Relaxed structures: Sn2Al

In Sn2Al, every Sn atom was replaced by Cd, Tl or Pb. Each began in the structure of Sn2Al, and the atoms and the lattice relaxed within its symmetry.

Sn2Al (I4/mmm), unstable to distortion according to a learned potential, relaxed in PBE (GPAW):
{"group": "I4/mmm", "cell": {"a": 3.389, "c": 12.664}, "sites": [["Al", "2a", 0, 0, 0], ["Sn", "4e", 0, 0, 0.3501]]}

Cd2Al (I4/mmm), unstable to distortion according to a learned potential, relaxed in PBE (GPAW):
{"group": "I4/mmm", "cell": {"a": 3.096, "c": 13.092}, "sites": [["Al", "2a", 0, 0, 0], ["Cd", "4e", 0, 0, 0.3382]]}

Tl2Al (I4/mmm), unstable to distortion according to a learned potential, relaxed in PBE (GPAW):
{"group": "I4/mmm", "cell": {"a": 3.348, "c": 14.373}, "sites": [["Al", "2a", 0, 0, 0], ["Tl", "4e", 0, 0, 0.3508]]}

Pb2Al (I4/mmm), relaxed in PBE (GPAW):
{"group": "I4/mmm", "cell": {"a": 3.572, "c": 12.905}, "sites": [["Al", "2a", 0, 0, 0], ["Pb", "4e", 0, 0, 0.3547]]}

Pb2Al (I4/mmm), held on the lattice of Sn2Al, relaxed in PBE (GPAW):
{"group": "I4/mmm", "cell": {"a": 3.388, "c": 12.674}, "sites": [["Al", "2a", 0, 0, 0], ["Pb", "4e", 0, 0, 0.35]]}
